Relaxed structures: PdAuSn4

The amount of Cd in PdAuSn4 was varied, by putting it in place of one Sn atom in cells of 24, 12 and 6 atoms. In each cell the atoms and the lattice relaxed.

PdAuSn4 (P4/mmm), relaxed in OFR2 (VASP):
{"group": "P4/mmm", "cell": {"a": 4.62, "c": 6.598}, "sites": [["Au", "1d", 0.5, 0.5, 0.5], ["Pd", "1a", 0, 0, 0], ["Sn", "4i", 0, 0.5, 0.2416]]}

PdAuSn4 (P4/mmm), relaxed in HSE06 (our DFT code):
{"group": "P4/mmm", "cell": {"a": 4.646, "c": 6.642}, "sites": [["Au", "1d", 0.5, 0.5, 0.5], ["Pd", "1a", 0, 0, 0], ["Sn", "4i", 0, 0.5, 0.2413]]}

PdAuSn4 (P4/mmm), relaxed in HISS+SOC (our DFT code):
{"group": "P4/mmm", "cell": {"a": 4.624, "c": 6.611}, "sites": [["Au", "1d", 0.5, 0.5, 0.5], ["Pd", "1a", 0, 0, 0], ["Sn", "4i", 0, 0.5, 0.2418]]}

PdAuSn4 (P4/mmm), relaxed in vdW-DF (SIESTA):
{"group": "P4/mmm", "cell": {"a": 4.816, "c": 6.949}, "sites": [["Au", "1d", 0.5, 0.5, 0.5], ["Pd", "1a", 0, 0, 0], ["Sn", "4i", 0, 0.5, 0.2408]]}

Cd substituting for Sn in PdAuSn4 (P4/mmm), 6.25% Cd, relaxed in r2SCAN (our DFT code):
24
Lattice="0 9.2952 0 -9.2696 0 0 4.6348 4.6476 6.6172" pbc="T T T"
Pd -4.635 4.643 0.017
Pd -4.635 9.3 0.017
Sn -4.635 2.324 1.608
Cd 0 2.324 1.584
Sn -6.998 4.61 1.599
Sn -2.272 4.61 1.599
Sn -4.635 6.971 1.594
Sn 0 6.971 1.608
Sn -6.998 9.333 1.599
Sn -2.272 9.333 1.599
Au -6.93 6.971 3.306
Au -2.339 6.971 3.306
Au -2.304 11.619 3.311
Au 2.304 11.619 3.311
Sn -2.312 4.649 5.018
Sn 2.312 4.649 5.018
Sn 0 6.971 5.021
Sn -2.312 9.293 5.018
Sn 2.312 9.293 5.018
Sn -4.635 11.619 4.996
Sn 0 11.619 4.99
Sn -4.635 6.971 5.095
Pd -4.635 9.346 6.586
Pd -4.635 13.892 6.586

Cd substituting for Sn in PdAuSn4 (P4/mmm), 6.25% Cd, relaxed in PBEsol (our DFT code):
24
Lattice="0 9.2506 0 -9.212 0 0 4.606 4.6253 6.5721" pbc="T T T"
Pd -4.606 4.621 0.015
Pd -4.606 9.255 0.015
Sn -4.606 2.313 1.595
Cd 0 2.313 1.577
Sn -6.956 4.585 1.589
Sn -2.256 4.585 1.589
Sn -4.606 6.938 1.586
Sn 0 6.938 1.594
Sn -6.956 9.291 1.589
Sn -2.256 9.291 1.589
Au -6.893 6.938 3.284
Au -2.319 6.938 3.284
Au -2.293 11.563 3.289
Au 2.293 11.563 3.289
Sn -2.297 4.628 4.981
Sn 2.297 4.628 4.981
Sn 0 6.938 4.99
Sn -2.297 9.248 4.981
Sn 2.297 9.248 4.981
Sn -4.606 11.563 4.963
Sn 0 11.563 4.954
Sn -4.606 6.938 5.065
Pd -4.606 9.298 6.542
Pd -4.606 13.828 6.542

Cd substituting for Sn in PdAuSn4 (P4/mmm), 6.25% Cd, relaxed in HSE06 (our DFT code):
24
Lattice="0 9.2875 0 -9.2718 0 0 4.6359 4.6438 6.6157" pbc="T T T"
Pd -4.636 4.639 0.013
Pd -4.636 9.292 0.013
Sn -4.636 2.322 1.605
Cd 0 2.322 1.592
Sn -6.997 4.608 1.596
Sn -2.275 4.608 1.596
Sn -4.636 6.966 1.589
Sn 0 6.966 1.608
Sn -6.997 9.323 1.596
Sn -2.275 9.323 1.596
Au -6.929 6.966 3.306
Au -2.342 6.966 3.306
Au -2.314 11.609 3.314
Au 2.314 11.609 3.314
Sn -2.315 4.646 5.019
Sn 2.315 4.646 5.019
Sn 0 6.966 5.018
Sn -2.315 9.286 5.019
Sn 2.315 9.286 5.019
Sn -4.636 11.609 4.998
Sn 0 11.609 4.987
Sn -4.636 6.966 5.095
Pd -4.636 9.341 6.585
Pd -4.636 13.878 6.585

Cd substituting for Sn in PdAuSn4 (P4/mmm), 12.5% Cd, relaxed in r2SCAN (our DFT code):
12
Lattice="-4.6148 4.6397 0 -4.6148 -4.6397 0 4.6148 0 6.5818" pbc="T T T"
Cd -4.615 -2.32 1.607
Sn -6.922 0 1.593
Sn -2.307 0 1.593
Sn -4.615 2.32 1.579
Au -2.258 -2.32 3.291
Au -2.357 2.32 3.291
Sn 0 2.32 4.907
Sn -2.307 0 4.986
Sn 2.307 0 4.986
Sn 0 -2.32 5.107
Pd 0 0.062 6.566
Pd 0 4.578 6.566

Cd substituting for Sn in PdAuSn4 (P4/mmm), 12.5% Cd, relaxed in PBEsol (our DFT code):
12
Lattice="-4.5869 4.6204 0 -4.5869 -4.6204 0 4.5869 0 6.5325" pbc="T T T"
Cd -4.587 -2.31 1.596
Sn -6.88 0 1.581
Sn -2.293 0 1.581
Sn -4.587 2.31 1.567
Au -2.246 -2.31 3.266
Au -2.341 2.31 3.266
Sn -2.293 0 4.945
Sn 2.293 0 4.945
Sn 0 2.31 4.872
Sn 0 -2.31 5.074
Pd 0 0.06 6.517
Pd 0 4.561 6.517

Cd substituting for Sn in PdAuSn4 (P4/mmm), 12.5% Cd, relaxed in HSE06 (our DFT code):
12
Lattice="-4.615 4.6355 0 -4.615 -4.6355 0 4.615 0 6.5795" pbc="T T T"
Cd -4.615 -2.318 1.612
Sn -6.923 0 1.59
Sn -2.308 0 1.59
Sn -4.615 2.318 1.575
Au -2.252 -2.318 3.293
Au -2.363 2.318 3.293
Sn 0 2.318 4.905
Sn -2.308 0 4.987
Sn 2.307 0 4.987
Sn 0 -2.318 5.105
Pd 0 0.064 6.56
Pd 0 4.572 6.56

Cd substituting for Sn in PdAuSn4 (P4/mmm), 25% Cd, relaxed in r2SCAN (our DFT code):
6
Lattice="4.5878 0 0 0 4.5995 0 0 0 6.5801" pbc="T T T"
Sn 2.294 0 1.586
Cd 0 2.3 1.594
Au 2.294 2.3 3.278
Sn 2.294 0 4.988
Sn 0 2.3 5.023
Pd 0 0 6.562

Cd substituting for Sn in PdAuSn4 (P4/mmm), 25% Cd, relaxed in PBEsol (our DFT code):
6
Lattice="4.5583 0 0 0 4.5811 0 0 0 6.5251" pbc="T T T"
Sn 2.279 0 1.573
Cd 0 2.291 1.583
Au 2.279 2.291 3.252
Sn 2.279 0 4.94
Sn 0 2.291 4.983
Pd 0 0 6.507

Cd substituting for Sn in PdAuSn4 (P4/mmm), 25% Cd, relaxed in OFR2 (VASP):
6
Lattice="4.5588 0 0 0 4.575 0 0 0 6.5341" pbc="T T T"
Sn 2.279 0 1.576
Cd 0 2.287 1.584
Au 2.279 2.287 3.257
Sn 2.279 0 4.951
Sn 0 2.287 4.986
Pd 0 0 6.515

Cd substituting for Sn in PdAuSn4 (P4/mmm), 25% Cd, relaxed in HSE06 (our DFT code):
6
Lattice="4.5873 0 0 0 4.5971 0 0 0 6.5856" pbc="T T T"
Sn 2.294 0 1.583
Cd 0 2.299 1.596
Au 2.294 2.299 3.286
Sn 2.294 0 4.995
Sn 0 2.299 5.029
Pd 0 0 6.562

Cd substituting for Sn in PdAuSn4 (P4/mmm), 25% Cd, relaxed in HISS+SOC (our DFT code):
6
Lattice="4.5669 0 0 0 4.5638 0 0 0 6.5471" pbc="T T T"
Sn 2.283 0 1.58
Cd 0 2.282 1.593
Au 2.283 2.282 3.27
Sn 2.283 0 4.966
Sn 0 2.282 4.986
Pd 0 0 6.52

Cd substituting for Sn in PdAuSn4 (P4/mmm), 25% Cd, relaxed in vdW-DF (SIESTA):
6
Lattice="4.7848 0 0 0 4.799 0 0 0 6.7967" pbc="T T T"
Sn 2.392 0 1.637
Cd 0 2.399 1.64
Au 2.392 2.399 3.379
Sn 2.392 0 5.154
Sn 0 2.399 5.187
Pd 0 0 6.791
